Monoclinic AuSbSe from first principles

AuSbSe was built from AuAsTe (C2/m) by replacing As by Sb, then replacing Te by Se.

How was it computed?
The geometry is from r2SCAN (VASP, 450 eV cutoff) under symmetry constraints. Values from PBEsol (VASP) and the machine-learned potential PET-OMAD-S follow a separate relaxation.

Computing times, on virtual CPUs of a shared Intel Xeon server
Method | k-points | One run
r2SCAN (VASP) | 10×10×6 | not given
r2SCAN (GPAW) | 10×10×6 | 12 min on 8 CPUs
PBEsol (VASP) | 10×10×6 | not given
SCAN (VASP) | 10×10×6 | not given
rMGGAC (VASP) | 10×10×6 | not given
HSE06 (VASP) | 8×8×6 | not given
PET-OMAD-S | n/a | under 1 s on 1 CPU
One run is the wall time to compute the 6-atom cell from scratch, at fixed geometry with those k-points, plus any analysis of its bands, orbitals and charges, which differs between methods. HSE06 (VASP) takes its exact exchange from every second k-point along each axis.

The density of states is a broadened average over interpolated bands, and can be 20% or more from the value at the Fermi level itself.

Where are the atoms?
The crystal is monoclinic (C2/m). Its primitive cell in JSON:
{"lattice_angstrom": [[5.8952, -2.0099, -0.0103], [5.8952, 2.0099, -0.0103], [-1.6359, 0.0, 6.5599]], "species": ["Sb", "Sb", "Se", "Se", "Au", "Au"], "fractional": [[0.3548, 0.3548, 0.4125], [0.6452, 0.6452, 0.5875], [0.1023, 0.1023, 0.8427], [0.8977, 0.8977, 0.1573], [0.1243, 0.1243, 0.2669], [0.8757, 0.8757, 0.7331]]}

What does the calculation predict?
Property | Method and value
Formation energy (eV/atom) | r2SCAN gives −0.123, PBEsol gives −0.103, PET-OMAD-S gives −0.087
Volume per atom (Å³) | r2SCAN gives 25.90, PBEsol gives 24.91, PET-OMAD-S gives 24.68
Density of states at E_F (states/eV per atom) | r2SCAN gives 0.19, PBEsol gives 0.27

It has no band gap in r2SCAN. It has none in HSE06 either.

What is known of its stability?
At 0 K, PET-OMAD-S finds almost no stiffness against one strain.